Relaxed structures: Zr4Si2CN

Biaxial strain was applied to Zr4Si2CN in the (0001) plane. Positive strain is tensile. The atoms and the rest of the lattice relaxed, so that the only stress is the imposed one.

Zr4Si2CN (P-3m1), relaxed in MS0 (VASP):
{"group": "P-3m1", "cell": {"a": 3.281, "c": 13.542}, "sites": [["C", "1a", 0, 0, 0], ["N", "1b", 0, 0, 0.5], ["Si", "2d", "1/3", "2/3", 0.7484], ["Zr", "2d", "1/3", "2/3", 0.0958], ["Zr", "2d", "1/3", "2/3", 0.4064]]}

Zr4Si2CN (P-3m1), relaxed in LDA (CP2K):
{"group": "P-3m1", "cell": {"a": 3.236, "c": 13.361}, "sites": [["C", "1a", 0, 0, 0], ["N", "1b", 0, 0, 0.5], ["Si", "2d", "1/3", "2/3", 0.7486], ["Zr", "2d", "1/3", "2/3", 0.0961], ["Zr", "2d", "1/3", "2/3", 0.4066]]}

Zr4Si2CN (P-3m1), -0.75% biaxial strain in the (0001) plane, relaxed in r2SCAN (our DFT code):
{"group": "P-3m1", "cell": {"a": 3.269, "c": 13.575}, "sites": [["C", "1a", 0, 0, 0], ["N", "1b", 0, 0, 0.5], ["Si", "2d", "1/3", "2/3", 0.7484], ["Zr", "2d", "1/3", "2/3", 0.0962], ["Zr", "2d", "1/3", "2/3", 0.4059]]}

Zr4Si2CN (P-3m1), -0.75% biaxial strain in the (0001) plane, relaxed in PBEsol (our DFT code):
{"group": "P-3m1", "cell": {"a": 3.229, "c": 13.563}, "sites": [["C", "1a", 0, 0, 0], ["N", "1b", 0, 0, 0.5], ["Si", "2d", "1/3", "2/3", 0.7486], ["Zr", "2d", "1/3", "2/3", 0.0958], ["Zr", "2d", "1/3", "2/3", 0.4066]]}

Zr4Si2CN (P-3m1), -0.75% biaxial strain in the (0001) plane, relaxed in MS0 (VASP):
{"group": "P-3m1", "cell": {"a": 3.256, "c": 13.625}, "sites": [["C", "1a", 0, 0, 0], ["N", "1b", 0, 0, 0.5], ["Si", "2d", "1/3", "2/3", 0.7485], ["Zr", "2d", "1/3", "2/3", 0.0956], ["Zr", "2d", "1/3", "2/3", 0.4063]]}

Zr4Si2CN (P-3m1), -0.75% biaxial strain in the (0001) plane, relaxed in HSE06 (our DFT code):
{"group": "P-3m1", "cell": {"a": 3.246, "c": 13.567}, "sites": [["C", "1a", 0, 0, 0], ["N", "1b", 0, 0, 0.5], ["Si", "2d", "1/3", "2/3", 0.7485], ["Zr", "2d", "1/3", "2/3", 0.0955], ["Zr", "2d", "1/3", "2/3", 0.4061]]}

Zr4Si2CN (P-3m1), -0.75% biaxial strain in the (0001) plane, relaxed in LDA (CP2K):
{"group": "P-3m1", "cell": {"a": 3.211, "c": 13.448}, "sites": [["C", "1a", 0, 0, 0], ["N", "1b", 0, 0, 0.5], ["Si", "2d", "1/3", "2/3", 0.7487], ["Zr", "2d", "1/3", "2/3", 0.0959], ["Zr", "2d", "1/3", "2/3", 0.4065]]}

Zr4Si2CN (P-3m1), -1.5% biaxial strain in the (0001) plane, relaxed in r2SCAN (our DFT code):
{"group": "P-3m1", "cell": {"a": 3.244, "c": 13.661}, "sites": [["C", "1a", 0, 0, 0], ["N", "1b", 0, 0, 0.5], ["Si", "2d", "1/3", "2/3", 0.7485], ["Zr", "2d", "1/3", "2/3", 0.096], ["Zr", "2d", "1/3", "2/3", 0.4058]]}

Zr4Si2CN (P-3m1), -1.5% biaxial strain in the (0001) plane, relaxed in PBEsol (our DFT code):
{"group": "P-3m1", "cell": {"a": 3.205, "c": 13.649}, "sites": [["C", "1a", 0, 0, 0], ["N", "1b", 0, 0, 0.5], ["Si", "2d", "1/3", "2/3", 0.7487], ["Zr", "2d", "1/3", "2/3", 0.0957], ["Zr", "2d", "1/3", "2/3", 0.4065]]}

Zr4Si2CN (P-3m1), -1.5% biaxial strain in the (0001) plane, relaxed in MS0 (VASP):
{"group": "P-3m1", "cell": {"a": 3.232, "c": 13.707}, "sites": [["C", "1a", 0, 0, 0], ["N", "1b", 0, 0, 0.5], ["Si", "2d", "1/3", "2/3", 0.7486], ["Zr", "2d", "1/3", "2/3", 0.0955], ["Zr", "2d", "1/3", "2/3", 0.4062]]}

Zr4Si2CN (P-3m1), -1.5% biaxial strain in the (0001) plane, relaxed in HSE06 (our DFT code):
{"group": "P-3m1", "cell": {"a": 3.221, "c": 13.652}, "sites": [["C", "1a", 0, 0, 0], ["N", "1b", 0, 0, 0.5], ["Si", "2d", "1/3", "2/3", 0.7486], ["Zr", "2d", "1/3", "2/3", 0.0953], ["Zr", "2d", "1/3", "2/3", 0.4061]]}

Zr4Si2CN (P-3m1), -1.5% biaxial strain in the (0001) plane, relaxed in LDA (CP2K):
{"group": "P-3m1", "cell": {"a": 3.187, "c": 13.536}, "sites": [["C", "1a", 0, 0, 0], ["N", "1b", 0, 0, 0.5], ["Si", "2d", "1/3", "2/3", 0.7487], ["Zr", "2d", "1/3", "2/3", 0.0958], ["Zr", "2d", "1/3", "2/3", 0.4065]]}

Zr4Si2CN (P-3m1), -2.25% biaxial strain in the (0001) plane, relaxed in r2SCAN (our DFT code):
{"group": "P-3m1", "cell": {"a": 3.219, "c": 13.747}, "sites": [["C", "1a", 0, 0, 0], ["N", "1b", 0, 0, 0.5], ["Si", "2d", "1/3", "2/3", 0.7486], ["Zr", "2d", "1/3", "2/3", 0.0958], ["Zr", "2d", "1/3", "2/3", 0.4058]]}

Zr4Si2CN (P-3m1), -2.25% biaxial strain in the (0001) plane, relaxed in PBEsol (our DFT code):
{"group": "P-3m1", "cell": {"a": 3.18, "c": 13.738}, "sites": [["C", "1a", 0, 0, 0], ["N", "1b", 0, 0, 0.5], ["Si", "2d", "1/3", "2/3", 0.7487], ["Zr", "2d", "1/3", "2/3", 0.0956], ["Zr", "2d", "1/3", "2/3", 0.4065]]}

Zr4Si2CN (P-3m1), -2.25% biaxial strain in the (0001) plane, relaxed in optB86b-vdW (VASP):
{"group": "P-3m1", "cell": {"a": 3.205, "c": 13.772}, "sites": [["C", "1a", 0, 0, 0], ["N", "1b", 0, 0, 0.5], ["Si", "2d", "1/3", "2/3", 0.7488], ["Zr", "2d", "1/3", "2/3", 0.0958], ["Zr", "2d", "1/3", "2/3", 0.4061]]}

Zr4Si2CN (P-3m1), -2.25% biaxial strain in the (0001) plane, relaxed in MS0 (VASP):
{"group": "P-3m1", "cell": {"a": 3.207, "c": 13.79}, "sites": [["C", "1a", 0, 0, 0], ["N", "1b", 0, 0, 0.5], ["Si", "2d", "1/3", "2/3", 0.7487], ["Zr", "2d", "1/3", "2/3", 0.0954], ["Zr", "2d", "1/3", "2/3", 0.4061]]}

Zr4Si2CN (P-3m1), -2.25% biaxial strain in the (0001) plane, relaxed in HSE06 (our DFT code):
{"group": "P-3m1", "cell": {"a": 3.197, "c": 13.734}, "sites": [["C", "1a", 0, 0, 0], ["N", "1b", 0, 0, 0.5], ["Si", "2d", "1/3", "2/3", 0.7487], ["Zr", "2d", "1/3", "2/3", 0.0952], ["Zr", "2d", "1/3", "2/3", 0.406]]}

Zr4Si2CN (P-3m1), -2.25% biaxial strain in the (0001) plane, relaxed in LDA (CP2K):
{"group": "P-3m1", "cell": {"a": 3.163, "c": 13.627}, "sites": [["C", "1a", 0, 0, 0], ["N", "1b", 0, 0, 0.5], ["Si", "2d", "1/3", "2/3", 0.7488], ["Zr", "2d", "1/3", "2/3", 0.0957], ["Zr", "2d", "1/3", "2/3", 0.4064]]}

Zr4Si2CN (P-3m1), -2.25% biaxial strain in the (0001) plane, other dimensions held, relaxed in r2SCAN (our DFT code):
{"group": "P-3m1", "cell": {"a": 3.219, "c": 13.488}, "sites": [["C", "1a", 0, 0, 0], ["N", "1b", 0, 0, 0.5], ["Si", "2d", "1/3", "2/3", 0.7486], ["Zr", "2d", "1/3", "2/3", 0.0968], ["Zr", "2d", "1/3", "2/3", 0.4052]]}

Zr4Si2CN (P-3m1), -2.25% biaxial strain in the (0001) plane, other dimensions held, relaxed in PBEsol (our DFT code):
{"group": "P-3m1", "cell": {"a": 3.18, "c": 13.478}, "sites": [["C", "1a", 0, 0, 0], ["N", "1b", 0, 0, 0.5], ["Si", "2d", "1/3", "2/3", 0.7488], ["Zr", "2d", "1/3", "2/3", 0.0964], ["Zr", "2d", "1/3", "2/3", 0.4058]]}

Zr4Si2CN (P-3m1), -2.25% biaxial strain in the (0001) plane, other dimensions held, relaxed in MS0 (VASP):
{"group": "P-3m1", "cell": {"a": 3.207, "c": 13.543}, "sites": [["C", "1a", 0, 0, 0], ["N", "1b", 0, 0, 0.5], ["Si", "2d", "1/3", "2/3", 0.7487], ["Zr", "2d", "1/3", "2/3", 0.0962], ["Zr", "2d", "1/3", "2/3", 0.4055]]}

Zr4Si2CN (P-3m1), -2.25% biaxial strain in the (0001) plane, other dimensions held, relaxed in HSE06 (our DFT code):
{"group": "P-3m1", "cell": {"a": 3.197, "c": 13.479}, "sites": [["C", "1a", 0, 0, 0], ["N", "1b", 0, 0, 0.5], ["Si", "2d", "1/3", "2/3", 0.7486], ["Zr", "2d", "1/3", "2/3", 0.0961], ["Zr", "2d", "1/3", "2/3", 0.4053]]}

Zr4Si2CN (P-3m1), -2.25% biaxial strain in the (0001) plane, other dimensions held, relaxed in LDA (CP2K):
{"group": "P-3m1", "cell": {"a": 3.163, "c": 13.361}, "sites": [["C", "1a", 0, 0, 0], ["N", "1b", 0, 0, 0.5], ["Si", "2d", "1/3", "2/3", 0.7488], ["Zr", "2d", "1/3", "2/3", 0.0966], ["Zr", "2d", "1/3", "2/3", 0.4058]]}
